Relaxed structures: MnRuSe2

In MnRuSe2, every Ru atom was replaced by Fe or Os. Each began in the structure of MnRuSe2, and the atoms and the lattice relaxed within its symmetry.

MnRuSe2 (P-4m2), spin-polarized, relaxed in LDA (GPAW):
{"group": "P-4m2", "cell": {"a": 3.702, "c": 5.488}, "sites": [["Mn", "1a", 0, 0, 0], ["Ru", "1b", 0.5, 0.5, 0], ["Se", "2g", 0, 0.5, 0.2737]]}

MnRuSe2 (P-4m2), spin-polarized, relaxed in r2SCAN+rVV10 (VASP) (doubtful):
{"group": "P-4m2", "cell": {"a": 3.82, "c": 5.676}, "sites": [["Mn", "1a", 0, 0, 0], ["Ru", "1b", 0.5, 0.5, 0], ["Se", "2g", 0, 0.5, 0.2715]]}

MnFeSe2 (P-4m2), spin-polarized, relaxed in LDA (GPAW) (doubtful):
{"group": "P-4m2", "cell": {"a": 3.527, "c": 5.516}, "sites": [["Fe", "1b", 0.5, 0.5, 0], ["Mn", "1a", 0, 0, 0], ["Se", "2g", 0, 0.5, 0.2674]]}

MnFeSe2 (P-4m2), spin-polarized, relaxed in r2SCAN+rVV10 (VASP) (doubtful):
{"group": "P-4m2", "cell": {"a": 3.553, "c": 5.863}, "sites": [["Fe", "1b", 0.5, 0.5, 0], ["Mn", "1a", 0, 0, 0], ["Se", "2g", 0, 0.5, 0.2754]]}

MnOsSe2 (P-4m2), spin-polarized, relaxed in LDA (GPAW):
{"group": "P-4m2", "cell": {"a": 3.694, "c": 5.527}, "sites": [["Mn", "1a", 0, 0, 0], ["Os", "1b", 0.5, 0.5, 0], ["Se", "2g", 0, 0.5, 0.2773]]}
